Relaxed structures: Ti5In

One point defect at a time was put into Ti5In: Ti vacancy (next to 2 In and 10 Ti); In-on-Ti antisite (next to 2 In and 10 Ti); In vacancy. The perfect cell has 36 atoms. Its lattice was held, and the atoms relaxed.

Ti5In (P-62m), relaxed in PBEsol:
{"group": "P-62m", "cell": {"a": 5.043, "c": 4.719}, "sites": [["In", "1a", 0, 0, 0], ["Ti", "2c", "1/3", "2/3", 0], ["Ti", "3g", 0, 0.6691, 0.5]]}

A neutral Ti vacancy (next to 2 In and 10 Ti) in Ti5In (P-62m), 36-atom cell, relaxed in r2SCAN:
{"group": "Amm2", "cell": {"a": 9.515, "b": 8.832, "c": 15.298}, "sites": [["In", "4c", 0.25, 0, 0.333], ["In", "4c", 0.2514, 0, 0.9964], ["In", "4c", 0.2551, 0, 0.6694], ["Ti", "2a", 0, 0, 0.1064], ["Ti", "2a", 0, 0, 0.4428], ["Ti", "2a", 0, 0, 0.7766], ["Ti", "2b", 0.5, 0, 0.11], ["Ti", "2b", 0.5, 0, 0.4428], ["Ti", "4d", 0, 0.1621, 0.6114], ["Ti", "4d", 0, 0.1643, 0.9445], ["Ti", "4d", 0, 0.1655, 0.2797], ["Ti", "4e", 0.5, 0.1595, 0.2747], ["Ti", "4e", 0.5, 0.1694, 0.6147], ["Ti", "4e", 0.5, 0.172, 0.9551], ["Ti", "8f", 0.2479, 0.1645, 0.1652], ["Ti", "8f", 0.2495, 0.1654, 0.5004], ["Ti", "8f", 0.2519, 0.1701, 0.8311]]}

A neutral Ti vacancy (next to 2 In and 10 Ti) in Ti5In (P-62m), 36-atom cell, relaxed in PBEsol:
{"group": "Amm2", "cell": {"a": 9.438, "b": 8.735, "c": 15.129}, "sites": [["In", "4c", 0.2497, 0, 0.6669], ["In", "4c", 0.2511, 0, 0.0035], ["In", "4c", 0.2548, 0, 0.3308], ["Ti", "2a", 0, 0, 0.2223], ["Ti", "2a", 0, 0, 0.5562], ["Ti", "2a", 0, 0, 0.8928], ["Ti", "2b", 0.5, 0, 0.5567], ["Ti", "2b", 0.5, 0, 0.89], ["Ti", "4d", 0, 0.1634, 0.3888], ["Ti", "4d", 0, 0.1652, 0.056], ["Ti", "4d", 0, 0.1672, 0.7202], ["Ti", "4e", 0.5, 0.1596, 0.7256], ["Ti", "4e", 0.5, 0.1699, 0.3853], ["Ti", "4e", 0.5, 0.1727, 0.0456], ["Ti", "8f", 0.248, 0.1644, 0.8347], ["Ti", "8f", 0.2501, 0.1655, 0.4997], ["Ti", "8f", 0.2525, 0.1698, 0.169]]}

A neutral In-on-Ti antisite (next to 2 In and 10 Ti) in Ti5In (P-62m), 36-atom cell, relaxed in r2SCAN:
{"group": "Amm2", "cell": {"a": 9.515, "b": 8.832, "c": 15.298}, "sites": [["In", "2b", 0.5, 0, 0.7862], ["In", "4c", 0.248, 0, 0.6663], ["In", "4c", 0.25, 0, 0.9961], ["In", "4c", 0.2502, 0, 0.3331], ["Ti", "2a", 0, 0, 0.1073], ["Ti", "2a", 0, 0, 0.4434], ["Ti", "2a", 0, 0, 0.7777], ["Ti", "2b", 0.5, 0, 0.1088], ["Ti", "2b", 0.5, 0, 0.4429], ["Ti", "4d", 0, 0.1637, 0.2787], ["Ti", "4d", 0, 0.1655, 0.6124], ["Ti", "4d", 0, 0.1662, 0.9448], ["Ti", "4e", 0.5, 0.159, 0.2755], ["Ti", "4e", 0.5, 0.1683, 0.6148], ["Ti", "4e", 0.5, 0.1716, 0.953], ["Ti", "8f", 0.2467, 0.1724, 0.8313], ["Ti", "8f", 0.2485, 0.1619, 0.1643], ["Ti", "8f", 0.2499, 0.1661, 0.5006]]}

A neutral In-on-Ti antisite (next to 2 In and 10 Ti) in Ti5In (P-62m), 36-atom cell, relaxed in PBEsol:
{"group": "Amm2", "cell": {"a": 9.438, "b": 8.735, "c": 15.129}, "sites": [["In", "2b", 0.5, 0, 0.2137], ["In", "4c", 0.2476, 0, 0.3336], ["In", "4c", 0.2501, 0, 0.0043], ["In", "4c", 0.2502, 0, 0.6667], ["Ti", "2a", 0, 0, 0.2213], ["Ti", "2a", 0, 0, 0.5558], ["Ti", "2a", 0, 0, 0.8925], ["Ti", "2b", 0.5, 0, 0.5564], ["Ti", "2b", 0.5, 0, 0.8909], ["Ti", "4d", 0, 0.1648, 0.7216], ["Ti", "4d", 0, 0.167, 0.3877], ["Ti", "4d", 0, 0.1672, 0.0558], ["Ti", "4e", 0.5, 0.159, 0.7247], ["Ti", "4e", 0.5, 0.1689, 0.3852], ["Ti", "4e", 0.5, 0.173, 0.0469], ["Ti", "8f", 0.2468, 0.1728, 0.1689], ["Ti", "8f", 0.2487, 0.1617, 0.8358], ["Ti", "8f", 0.25, 0.1661, 0.4993]]}

A neutral In vacancy in Ti5In (P-62m), 36-atom cell, relaxed in r2SCAN:
{"group": "P-6m2", "cell": {"a": 8.832, "c": 9.515}, "sites": [["In", "1b", 0, 0, 0.5], ["In", "1c", "1/3", "2/3", 0], ["In", "1d", "1/3", "2/3", 0.5], ["In", "1e", "2/3", "1/3", 0], ["In", "1f", "2/3", "1/3", 0.5], ["Ti", "6l", 0.3322, 0.0023, 0], ["Ti", "6m", 0.0005, 0.3327, 0.5], ["Ti", "6n", 0.1076, 0.2153, 0.245], ["Ti", "6n", 0.1157, 0.5578, 0.2493], ["Ti", "6n", 0.4456, 0.2228, 0.2485]]}

A neutral In vacancy in Ti5In (P-62m), 36-atom cell, relaxed in PBEsol:
{"group": "P-6m2", "cell": {"a": 8.735, "c": 9.438}, "sites": [["In", "1b", 0, 0, 0.5], ["In", "1c", "1/3", "2/3", 0], ["In", "1d", "1/3", "2/3", 0.5], ["In", "1e", "2/3", "1/3", 0], ["In", "1f", "2/3", "1/3", 0.5], ["Ti", "6l", 0.3317, 0.0023, 0], ["Ti", "6m", 0.0007, 0.3327, 0.5], ["Ti", "6n", 0.1082, 0.2164, 0.2454], ["Ti", "6n", 0.1144, 0.5572, 0.2491], ["Ti", "6n", 0.4443, 0.2221, 0.2484]]}
